Relaxed structures: Na2MnSiO4

One point defect at a time was put into Na2MnSiO4: O vacancy (site 2 of 4); Na vacancy (site 2 of 2); Mn interstitial. The perfect cell has 32 atoms. Its lattice was held, and the atoms relaxed.

Na2MnSiO4 (Pc), spin-polarized, relaxed in r2SCAN:
{"group": "Pc", "cell": {"a": 5.319, "b": 5.624, "c": 8.742, "beta": 127.24}, "sites": [["Mn", "2a", 0.7354, 0.3185, 0.2467], ["Na", "2a", 0.2505, 0.3197, 0.755], ["Na", "2a", 0.9989, 0.165, 0.9997], ["O", "2a", 0.157, 0.2043, 0.4793], ["O", "2a", 0.4217, 0.2949, 0.3075], ["O", "2a", 0.5872, 0.0961, 0.0231], ["O", "2a", 0.7621, 0.3322, 0.6944], ["Si", "2a", 0.4846, 0.1843, 0.5014]]}

Na2MnSiO4 (Pc), spin-polarized, relaxed in PBEsol:
{"group": "Pc", "cell": {"a": 5.331, "b": 5.617, "c": 8.737, "beta": 127.34}, "sites": [["Mn", "2a", 0.7348, 0.3179, 0.2466], ["Na", "2a", 0.2497, 0.3212, 0.7549], ["Na", "2a", 0.9977, 0.1649, 0.9997], ["O", "2a", 0.1546, 0.2059, 0.4772], ["O", "2a", 0.4249, 0.2943, 0.3068], ["O", "2a", 0.5886, 0.0969, 0.0249], ["O", "2a", 0.7623, 0.3352, 0.6956], ["Si", "2a", 0.485, 0.1853, 0.5015]]}

A neutral O vacancy (site 2 of 4) in Na2MnSiO4 (Pc), 32-atom cell, spin-polarized, relaxed in r2SCAN:
31
Lattice="5.3189 5.6238 -0.0023 -5.3189 5.6238 0.0023 -5.287 0 6.9617" pbc="T T T"
O -0.918 4.386 0.123
Na -0.025 6.475 0.103
O -0.925 10.14 0.145
O 2.066 3.913 1.319
O -3.26 4.085 1.347
Na -2.667 1.831 1.677
Mn 0.07 3.778 1.775
Na -2.679 7.382 1.754
Mn 0.063 9.503 1.775
O -0.385 1.819 2.066
O -0.347 7.525 2.139
O -0.322 5.098 3.28
O -5.675 5.076 3.367
Na -2.688 4.78 3.516
Si -5.402 6.706 3.532
Si 0.098 6.675 3.474
Na -2.668 10.299 3.479
O -3.598 1.175 3.657
O -3.764 6.881 3.747
O -0.635 7.256 4.817
Mn -2.294 1.752 5.083
Na -5.191 3.764 5.18
Na -5.282 9.486 5.168
Mn -2.607 7.423 5.293
O -2.892 3.671 5.588
O -3.036 9.39 5.63
O -8.111 6.217 6.718
O -3.033 6.102 6.783
Na -5.173 0.937 6.915
Si -2.522 4.546 6.939
Si -7.819 4.61 6.934

A neutral O vacancy (site 2 of 4) in Na2MnSiO4 (Pc), 32-atom cell, spin-polarized, relaxed in PBEsol:
31
Lattice="5.3306 5.6169 -0.0013 -5.3306 5.6169 0.0013 -5.2974 0 6.9483" pbc="T T T"
O -0.916 4.38 0.142
Na -0.011 6.472 0.093
O -0.923 10.108 0.161
O 2.043 3.908 1.314
O -3.289 4.093 1.345
Na -2.672 1.843 1.668
Mn 0.068 3.777 1.779
Na -2.682 7.38 1.753
Mn 0.069 9.497 1.78
O -0.39 1.84 2.064
O -0.339 7.533 2.128
O -5.694 5.067 3.35
O -0.314 5.089 3.267
Na -2.683 4.772 3.509
Si -5.43 6.707 3.537
Si 0.1 6.674 3.47
Na -2.672 10.282 3.467
O -3.6 1.186 3.664
O -3.781 6.879 3.759
O -0.653 7.247 4.815
Mn -2.304 1.743 5.07
Na -5.202 3.758 5.173
Na -5.287 9.448 5.158
Mn -2.612 7.408 5.277
O -2.882 3.644 5.565
O -3.03 9.36 5.61
O -8.124 6.217 6.684
O -3.025 6.096 6.753
Na -5.19 0.931 6.909
Si -2.524 4.529 6.923
Si -7.834 4.603 6.917

A neutral Na vacancy (site 2 of 2) in Na2MnSiO4 (Pc), 32-atom cell, spin-polarized, relaxed in r2SCAN:
31
Lattice="5.3189 5.6238 -0.0023 -5.3189 5.6238 0.0023 -5.287 0 6.9617" pbc="T T T"
Na 0.124 0.963 0.132
Na -0.125 6.513 0.111
O -0.956 10.168 0.145
O -0.947 4.358 0.173
O -3.347 3.952 1.259
O 1.98 4.139 1.276
Na -2.769 1.768 1.714
Mn -0.002 9.44 1.746
Mn 0.111 3.782 1.777
O -0.489 1.923 2.228
O -0.121 7.503 2.174
Na -2.631 4.857 3.291
O -5.647 5.1 3.309
O -0.279 5.07 3.317
Na -2.636 10.24 3.437
Si 0.175 6.636 3.52
Si -5.28 6.686 3.526
O -3.667 6.859 3.691
O -3.525 1.084 3.764
O -5.949 7.25 4.92
O -0.559 7.258 4.857
Na -5.245 3.835 5.17
Mn -2.536 7.382 5.162
Na -5.261 9.441 5.204
Mn -2.567 1.804 5.334
O -2.945 3.762 5.547
O -2.941 9.309 5.546
O -8.229 6.093 6.69
O -2.985 6.203 6.663
Si -7.848 4.52 6.906
Si -2.543 4.634 6.891

A neutral Na vacancy (site 2 of 2) in Na2MnSiO4 (Pc), 32-atom cell, spin-polarized, relaxed in PBEsol:
31
Lattice="5.3306 5.6169 -0.0013 -5.3306 5.6169 0.0013 -5.2974 0 6.9483" pbc="T T T"
Na 0.139 0.967 0.133
Na -0.132 6.509 0.112
O -0.949 4.338 0.182
O -0.957 10.153 0.174
O -3.373 3.95 1.264
O 1.956 4.132 1.28
Na -2.763 1.774 1.712
Mn 0.007 9.434 1.743
Mn 0.109 3.781 1.769
O -0.482 1.941 2.214
O -0.117 7.521 2.168
Na -2.631 4.859 3.286
O -5.65 5.09 3.285
O -0.282 5.059 3.289
Na -2.632 10.213 3.426
Si 0.172 6.631 3.512
Si -5.283 6.685 3.515
O -3.665 6.858 3.689
O -3.532 1.081 3.763
O -5.976 7.24 4.908
O -0.577 7.238 4.855
Na -5.244 3.821 5.158
Mn -2.54 7.371 5.158
Na -5.282 9.426 5.195
Mn -2.574 1.796 5.313
O -2.936 3.744 5.533
O -2.954 9.282 5.532
O -8.238 6.091 6.672
O -2.989 6.199 6.652
Si -7.869 4.51 6.892
Si -2.551 4.623 6.885

A neutral Mn interstitial in Na2MnSiO4 (Pc), 32-atom cell, spin-polarized, relaxed in r2SCAN:
33
Lattice="5.3189 5.6238 -0.0023 -5.3189 5.6238 0.0023 -5.287 0 6.9617" pbc="T T T"
O -0.862 5.003 0.118
Na 0.969 6.189 0.976
O 1.951 4.047 1.249
O -3.034 4.023 1.281
Mn 0.302 9.185 1.521
Mn -0.068 3.843 1.661
Na -2.93 7.486 1.714
Na -2.332 1.929 1.803
O -0.127 1.865 1.929
O -0.669 7.483 2.126
O -5.465 5.037 3.019
O -0.446 5.06 3.26
Si -5.215 6.625 3.322
O 1.564 6.759 3.318
Na -2.483 10.413 3.345
Si -0.078 6.662 3.435
Na -2.759 4.836 3.472
O -3.68 6.917 3.78
O -6.276 7.179 4.441
O -0.601 7.278 4.837
Na -5.041 9.336 4.959
Mn -3.025 1.972 5.114
Na -5.503 3.937 5.1
O -3.246 3.938 5.506
Mn -2.731 7.444 5.486
O -2.678 9.502 5.509
Mn -6.221 7.26 6.506
O -8.468 6.22 6.707
Na -5.413 0.701 6.884
Si -2.483 4.436 6.858
Si -7.775 4.754 6.88
O -2.355 6.071 6.907
O -6.265 9.477 6.916

A neutral Mn interstitial in Na2MnSiO4 (Pc), 32-atom cell, spin-polarized, relaxed in PBEsol:
33
Lattice="5.3306 5.6169 -0.0013 -5.3306 5.6169 0.0013 -5.2974 0 6.9483" pbc="T T T"
O -0.865 4.961 0.144
Na 0.965 6.208 0.918
O 1.942 4.047 1.255
O -3.114 4.067 1.281
Mn 0.29 9.156 1.519
Mn -0.049 3.845 1.675
Na -2.924 7.483 1.735
Na -2.338 1.968 1.786
O -0.121 1.882 1.938
O -0.664 7.485 2.127
O -5.488 5.033 3.019
O -0.451 5.041 3.254
Si -5.229 6.623 3.334
O 1.586 6.723 3.305
Na -2.482 10.392 3.333
Si -0.065 6.646 3.43
Na -2.763 4.833 3.47
O -3.686 6.919 3.805
O -6.298 7.185 4.455
O -0.595 7.263 4.839
Mn -3.037 1.985 5.042
Na -5.045 9.303 4.953
Na -5.507 3.92 5.097
O -3.256 3.907 5.489
Mn -2.706 7.434 5.476
O -2.699 9.475 5.5
Mn -6.293 7.247 6.478
O -8.423 6.261 6.66
Si -2.491 4.413 6.843
Na -5.387 0.725 6.88
Si -7.797 4.753 6.866
O -2.334 6.054 6.87
O -6.3 9.389 6.911
